Relaxed structures: Zn2SO

Shear strain was applied to Zn2SO between [001] and [100]. The strain is the decrease of the right angle between them, in hundredths of a radian. Indices refer to the conventional cell of the ordered crystal (Cm). Only the atoms relaxed in the strained cells.

Zn2SO (Cm), +1.5% shear strain between [001] and [100], relaxed in PBEsol (VASP):
{"group": "Cm", "cell": {"a": 6.105, "b": 10.431, "c": 5.704, "beta": 90.86}, "sites": [["O", "2a", 0.3221, 0, 0.6205], ["O", "4b", 0.1705, 0.1603, 0.119], ["S", "2a", 0.1526, 0.5, 0.1222], ["S", "4b", 0.3441, 0.328, 0.6246], ["Zn", "2a", 0.1296, 0.5, 0.5269], ["Zn", "2a", 0.2941, 0, 0.9702], ["Zn", "4b", 0.1837, 0.1495, 0.4662], ["Zn", "4b", 0.3525, 0.3138, 0.0294]]}

Zn2SO (Cm), +3% shear strain between [001] and [100], relaxed in PBEsol (VASP):
{"group": "Cm", "cell": {"a": 6.106, "b": 10.431, "c": 5.705, "beta": 91.72}, "sites": [["O", "2a", 0.3228, 0, 0.6204], ["O", "4b", 0.1707, 0.1602, 0.119], ["S", "2a", 0.1533, 0.5, 0.122], ["S", "4b", 0.3454, 0.3282, 0.6247], ["Zn", "2a", 0.1291, 0.5, 0.5267], ["Zn", "2a", 0.2932, 0, 0.9701], ["Zn", "4b", 0.1833, 0.1497, 0.4663], ["Zn", "4b", 0.3514, 0.3136, 0.0294]]}

Zn2SO (Cm), +4.5% shear strain between [001] and [100], relaxed in PBEsol (VASP):
{"group": "Cm", "cell": {"a": 6.107, "b": 10.431, "c": 5.706, "beta": 92.58}, "sites": [["O", "2a", 0.1765, 0.5, 0.3797], ["O", "4b", 0.3289, 0.3399, 0.8809], ["S", "2a", 0.346, 0, 0.8781], ["S", "4b", 0.1535, 0.1716, 0.3751], ["Zn", "2a", 0.2076, 0.5, 0.0301], ["Zn", "2a", 0.3715, 0, 0.4734], ["Zn", "4b", 0.1496, 0.1866, 0.9706], ["Zn", "4b", 0.3172, 0.3501, 0.5336]]}
